Relaxed structures: LuMn6Sn6

Biaxial strain was applied to LuMn6Sn6 in the (0001) plane. Positive strain is tensile. Indices refer to the conventional cell of the ordered crystal (P6/mmm). The atoms and the rest of the lattice relaxed, so that the only stress is the imposed one.

LuMn6Sn6 (P6/mmm), -1% biaxial strain in the (0001) plane, spin-polarized, relaxed in PBE (GPAW):
{"group": "P6/mmm", "cell": {"a": 5.376, "c": 8.978}, "sites": [["Lu", "1a", 0, 0, 0], ["Mn", "6i", 0, 0.5, 0.2477], ["Sn", "2c", "1/3", "2/3", 0], ["Sn", "2d", "1/3", "2/3", 0.5], ["Sn", "2e", 0, 0, 0.3315]]}

LuMn6Sn6 (P6/mmm), +1% biaxial strain in the (0001) plane, spin-polarized, relaxed in PBE (GPAW):
{"group": "P6/mmm", "cell": {"a": 5.484, "c": 8.907}, "sites": [["Lu", "1a", 0, 0, 0], ["Mn", "6i", 0, 0.5, 0.2482], ["Sn", "2c", "1/3", "2/3", 0], ["Sn", "2d", "1/3", "2/3", 0.5], ["Sn", "2e", 0, 0, 0.3328]]}

LuMn6Sn6 (P6/mmm), +2% biaxial strain in the (0001) plane, spin-polarized, relaxed in PBE (GPAW):
{"group": "P6/mmm", "cell": {"a": 5.539, "c": 8.876}, "sites": [["Lu", "1a", 0, 0, 0], ["Mn", "6i", 0, 0.5, 0.2484], ["Sn", "2c", "1/3", "2/3", 0], ["Sn", "2d", "1/3", "2/3", 0.5], ["Sn", "2e", 0, 0, 0.3333]]}

LuMn6Sn6 (P6/mmm), +2% biaxial strain in the (0001) plane, other dimensions held, spin-polarized, relaxed in PBE (GPAW):
{"group": "P6/mmm", "cell": {"a": 5.539, "c": 8.941}, "sites": [["Lu", "1a", 0, 0, 0], ["Mn", "6i", 0, 0.5, 0.2483], ["Sn", "2c", "1/3", "2/3", 0], ["Sn", "2d", "1/3", "2/3", 0.5], ["Sn", "2e", 0, 0, 0.3328]]}
